Crystal record: Co6Mn5Fe (C2/m)

Co6Mn5Fe was derived from NiFe (P2/m; itself made from Fe by substitution) by replacing 83.3% of the Fe by Mn in an ordered pattern, then replacing Ni by Co.

Method
The DFT code relaxed the cell in PBEsol, with the DFT code's soft PAW datasets, plane waves to 420 eV, Gaussian smearing of 0.1 eV. A copy was also relaxed with the hybrid HSE06 and the machine-learned potential MACE-MPA-0.

Computing times, on virtual CPUs of a shared AMD EPYC server
Method | k-points | One run
PBEsol | 7×7×7 | 2.5 min on 2 CPUs
HSE06 | 7×7×7 | 5.5 min on 16 CPUs
MACE-MPA-0 | n/a | under 1 s on 1 CPU
One run is the wall time to compute the 12-atom cell from scratch, at fixed geometry with those k-points, plus any analysis of its bands, orbitals and charges, which differs between methods.

The formation energy's elemental references include antiferromagnetic fcc Mn. HSE06 tends to make a metal's bands too wide and its moments too large, so a GGA is often nearer to measurement. The density of states is a broadened average over interpolated bands, and can be 20% or more from the value at the Fermi level itself. The spins were started parallel, and another order may lie lower.

Structure
The crystal is monoclinic (C2/m). Its primitive cell in fractional coordinates:
a, b, c = 4.841, 4.872, 6.421 Å; α, β, γ = 101.24°, 112.15°, 60.21°
Mn 0.0041 0.8274 0.8372
Mn 0.5058 0.8274 0.8372
Mn 0 0 0.5
Mn 0.9959 0.1726 0.1628
Mn 0.4942 0.1726 0.1628
Fe 0.5 0 0.5
Co 0.0008 0.3305 0.832
Co 0.5011 0.3296 0.8317
Co 0 0.5 0.5
Co 0.5 0.5 0.5
Co 0.4989 0.6704 0.1683
Co 0.9992 0.6695 0.168

Properties
Property | Method and value
Formation energy (eV/atom) | MACE-MPA-0 gives 0.025
Spin moment per atom (μB) | HSE06 gives 2.93
Volume per atom (Å³) | MACE-MPA-0 gives 11.01
Bulk modulus (GPa) | MACE-MPA-0 gives 89
Density of states within 0.4 eV of E_F (states/eV per atom) | HSE06 gives 0.23

The force field MEAM disagrees on the bulk modulus, giving 179 GPa. r2SCAN in a DFT program has no result, as it relaxes the crystal to another structure.

Stability
At 0 K, MACE-MPA-0 finds no imaginary vibration in a supercell of 48 atoms. In PBEsol it is unstable against its elements.